Relaxed structures: Ba2ZnBi2

Films of Ba2ZnBi2 with (100) faces were cut to different thicknesses. Each has the bulk's composition, and bare surfaces. Indices refer to the conventional cell of the ordered crystal (Cmc21). The in-plane lattice was held at the bulk's, and all atoms relaxed.

Ba2ZnBi2 (Cmc21), relaxed in PBEsol:
{"group": "Cmc2_1", "cell": {"a": 4.855, "b": 18.05, "c": 8.422}, "sites": [["Ba", "4a", 0, 0.0296, 0.9998], ["Ba", "4a", 0, 0.2114, 0.6816], ["Bi", "4a", 0, 0.1617, 0.2865], ["Bi", "4a", 0, 0.4339, 0.2076], ["Zn", "4a", 0, 0.4153, 0.8536]]}

The (100) surface of Ba2ZnBi2 (Cmc21), 4.9 Å film, relaxed in PBEsol:
20
Lattice="8.4217 0 0 0 18.0498 0 0 0 15.4297" pbc="T T F"
Ba 4.553 7.341 4.082
Ba 0.343 10.709 4.082
Bi 1.669 8.01 5.477
Bi 5.88 10.04 5.477
Bi 6.403 5.227 5.825
Bi 2.192 12.823 5.825
Zn 7.404 7.739 5.872
Zn 3.193 10.311 5.872
Ba 1.27 4.825 6.499
Ba 5.481 13.225 6.499
Ba 5.481 4.2 8.931
Ba 1.27 13.849 8.931
Zn 3.193 1.286 9.557
Bi 2.192 3.798 9.605
Bi 6.403 14.252 9.605
Zn 7.404 16.764 9.557
Bi 5.88 1.015 9.953
Bi 1.669 17.035 9.953
Ba 0.343 1.684 11.348
Ba 4.553 16.366 11.348

The (100) surface of Ba2ZnBi2 (Cmc21), 7.3 Å film, relaxed in PBEsol:
30
Lattice="8.4217 0 0 0 18.0498 0 0 0 17.8594" pbc="T T F"
Zn 2.233 0.039 5.643
Zn 6.444 18.011 5.643
Bi 4.383 1.57 6.121
Bi 0.172 16.48 6.121
Bi 7.609 6.34 6.387
Bi 3.398 11.71 6.387
Ba 1.993 4.418 6.461
Ba 6.203 13.631 6.461
Ba 5.324 8.866 6.92
Ba 1.113 9.183 6.92
Ba 2.591 0.007 8.93
Bi 0.493 2.793 8.93
Ba 5.926 4.453 8.93
Zn 0.28 6.212 8.93
Bi 3.104 6.894 8.93
Bi 7.315 11.156 8.93
Zn 4.491 11.837 8.93
Ba 1.715 13.597 8.93
Bi 4.704 15.257 8.93
Ba 6.802 18.043 8.93
Ba 5.324 8.866 10.94
Ba 1.113 9.183 10.94
Ba 1.993 4.418 11.399
Ba 6.203 13.631 11.399
Bi 7.609 6.34 11.472
Bi 3.398 11.71 11.472
Bi 4.383 1.57 11.738
Bi 0.172 16.48 11.738
Zn 2.233 0.039 12.216
Zn 6.444 18.011 12.216

The (100) surface of Ba2ZnBi2 (Cmc21), 9.7 Å film, relaxed in PBEsol:
40
Lattice="8.4217 0 0 0 18.0498 0 0 0 20.2891" pbc="T T F"
Bi 6.58 6.255 6.178
Bi 2.369 11.795 6.178
Ba 4.128 8.629 6.254
Ba 8.339 9.42 6.254
Bi 6.011 1.031 6.595
Bi 1.8 17.018 6.595
Ba 1.187 4.885 6.836
Ba 5.398 13.165 6.836
Zn 3.256 1.202 7.087
Zn 7.467 16.848 7.087
Ba 5.715 3.827 8.631
Zn 7.139 7.409 8.603
Bi 1.752 7.765 8.603
Bi 5.963 10.285 8.603
Zn 2.928 10.641 8.603
Ba 1.504 14.223 8.631
Bi 2.528 2.943 9.249
Bi 6.739 15.107 9.249
Ba 0.091 0.66 9.337
Ba 4.302 17.389 9.337
Bi 6.739 6.082 11.04
Ba 4.302 8.365 10.952
Ba 0.091 9.685 10.952
Bi 2.528 11.968 11.04
Bi 5.963 1.26 11.686
Zn 2.928 1.616 11.686
Ba 1.504 5.198 11.658
Ba 5.715 12.852 11.658
Zn 7.139 16.434 11.686
Bi 1.752 16.79 11.686
Zn 7.467 7.823 13.202
Zn 3.256 10.227 13.202
Ba 5.398 4.14 13.453
Ba 1.187 13.91 13.453
Bi 1.8 7.993 13.694
Bi 6.011 10.056 13.694
Ba 8.339 0.395 14.035
Ba 4.128 17.654 14.035
Bi 2.369 2.77 14.111
Bi 6.58 15.279 14.111
